Magnetic moments of Zr3MnNi2Ge6 (Immm)

The starting structure is that of ZrMnSi2 (Immm), with the Mn on one of its sites replaced by Ni, and Si replaced by Ge.

Method
VASP relaxed the atoms and the lattice in PBE, with PBE PAW potentials (Mn_pv, Ni_pv, Ge_d, Zr_sv), a 520 eV cutoff, Gaussian smearing of 0.1 eV and 5×5×5 k-points along the computed cell's own vectors. The spins are collinear and spin–orbit coupling is left out, so no moment has an orbital part. An atom's moment is the part within a sphere round it, so the atoms' moments needn't add up to the cell's. In a test, such moments on V to Ni lay typically 0.2 to 0.4 μB from measured ordered moments. In a test, a search of spin orders like the one below ended with antiparallel spins for three in four known antiferromagnets, and with parallel ones for seven in eight ferromagnets.

Computing times, on virtual CPUs of a shared server
Method | k-points | Work | Runs | Total CPU time
PBE (VASP) | 5×5×5 | 1 cell of 24 atoms, relaxed | 5 | 12 h
A total includes any relaxation, mostly from another method's geometry, and further runs for band edges, spin states, other properties or references, whose cells and meshes can differ.

The PBE formation energy is against the pure elements, each relaxed by the same method, and has no fitted corrections. In a test on known compounds, such values lay typically 0.05 eV per atom from measured enthalpies, and over 0.18 in one case of ten. It doesn't show whether the crystal is stable against other compounds.

Structure
The crystal is orthorhombic (Immm). Its 24-atom cell in JSON:
{"lattice_angstrom": [[-5.3678, 0.0, 0.0], [0.0, 7.9867, 0.0], [2.6839, -3.9933, -8.8445]], "species": ["Mn", "Mn", "Ni", "Ni", "Ni", "Ni", "Ge", "Ge", "Ge", "Ge", "Ge", "Ge", "Ge", "Ge", "Ge", "Ge", "Ge", "Ge", "Zr", "Zr", "Zr", "Zr", "Zr", "Zr"], "fractional": [[0.5, 0.2483, 0.0], [0.5, 0.7517, 0.0], [0.0, 0.0, 0.5], [0.5, 0.0, 0.5], [0.0, 0.5, 0.5], [0.5, 0.5, 0.5], [0.2345, 0.0, 0.0], [0.7655, 0.0, 0.0], [0.76, 0.5, 0.0], [0.24, 0.5, 0.0], [0.7961, 0.7961, 0.5923], [0.2039, 0.2039, 0.4077], [0.2046, 0.7046, 0.4091], [0.7954, 0.2954, 0.5909], [0.6379, 0.982, 0.2759], [0.3621, 0.018, 0.7241], [0.3621, 0.7062, 0.7241], [0.6379, 0.2938, 0.2759], [0.9046, 0.1583, 0.8091], [0.0954, 0.8417, 0.1909], [0.0954, 0.3491, 0.1909], [0.9046, 0.6509, 0.8091], [0.3607, 0.3607, 0.7213], [0.6393, 0.6393, 0.2787]]}

Spin moments in μB, in the same order of atoms:
PBE: 1.63 −1.63 0.00 0.00 0.00 0.00 0.00 0.00 0.00 0.00 0.00 0.00 0.00 0.00 0.01 −0.01 0.01 −0.01 0.07 −0.07 0.07 −0.07 0.00 0.00

Results
Net spin moment of the 24-atom cell: PBE gives 0.00 μB
Formation energy: PBE gives −0.563 eV/atom
Volume: PBE gives 15.80 Å³ per atom

In PBE the state given has antiparallel spins that cancel, and no gap or one of under 0.1 eV. Its spins started with sizes of 4 μB on Mn. The crystal was first relaxed from a start with parallel spins, and one other pattern of signs was then tried at that geometry. That lay 9 meV per atom of Mn below the first state, so it was relaxed in its turn and is the one given. The first had parallel spins, with a net moment of 1.48 μB for this cell. So small a difference leaves the true order open. The relaxation kept the symmetry of the atoms and their starting spins. Any distortions of under 0.02 Å were then averaged out.